Relaxed structures: TaVCo6

Hydrostatic pressure was applied to TaVCo6. The atoms and the lattice relaxed at each pressure.

TaVCo6 (P-6m2), relaxed in PBEsol (VASP):
{"group": "P-6m2", "cell": {"a": 5.02, "c": 4.032}, "sites": [["Co", "3j", 0.5091, 0.0182, 0], ["Co", "3k", 0.34, 0.17, 0.5], ["Ta", "1d", "1/3", "2/3", 0.5], ["V", "1a", 0, 0, 0]]}

TaVCo6 (P-6m2), at 4 GPa, relaxed in r2SCAN (VASP):
{"group": "P-6m2", "cell": {"a": 5.014, "c": 4.033}, "sites": [["Co", "3j", 0.5093, 0.0185, 0], ["Co", "3k", 0.34, 0.17, 0.5], ["Ta", "1d", "1/3", "2/3", 0.5], ["V", "1a", 0, 0, 0]]}

TaVCo6 (P-6m2), at 4 GPa, relaxed in PBEsol (VASP):
{"group": "P-6m2", "cell": {"a": 4.996, "c": 4.014}, "sites": [["Co", "3j", 0.509, 0.0181, 0], ["Co", "3k", 0.3398, 0.1699, 0.5], ["Ta", "1d", "1/3", "2/3", 0.5], ["V", "1a", 0, 0, 0]]}

TaVCo6 (P-6m2), at 8 GPa, relaxed in r2SCAN (VASP):
{"group": "P-6m2", "cell": {"a": 4.991, "c": 4.016}, "sites": [["Co", "3j", 0.5092, 0.0183, 0], ["Co", "3k", 0.3399, 0.17, 0.5], ["Ta", "1d", "1/3", "2/3", 0.5], ["V", "1a", 0, 0, 0]]}

TaVCo6 (P-6m2), at 8 GPa, relaxed in PBEsol (VASP):
{"group": "P-6m2", "cell": {"a": 4.973, "c": 3.997}, "sites": [["Co", "3j", 0.5089, 0.0179, 0], ["Co", "3k", 0.3397, 0.1698, 0.5], ["Ta", "1d", "1/3", "2/3", 0.5], ["V", "1a", 0, 0, 0]]}

TaVCo6 (P-6m2), at 12 GPa, relaxed in r2SCAN (VASP):
{"group": "P-6m2", "cell": {"a": 4.969, "c": 3.999}, "sites": [["Co", "3j", 0.5091, 0.0182, 0], ["Co", "3k", 0.3398, 0.1699, 0.5], ["Ta", "1d", "1/3", "2/3", 0.5], ["V", "1a", 0, 0, 0]]}

TaVCo6 (P-6m2), at 12 GPa, relaxed in PBEsol (VASP):
{"group": "P-6m2", "cell": {"a": 4.952, "c": 3.98}, "sites": [["Co", "3j", 0.5089, 0.0177, 0], ["Co", "3k", 0.3396, 0.1698, 0.5], ["Ta", "1d", "1/3", "2/3", 0.5], ["V", "1a", 0, 0, 0]]}
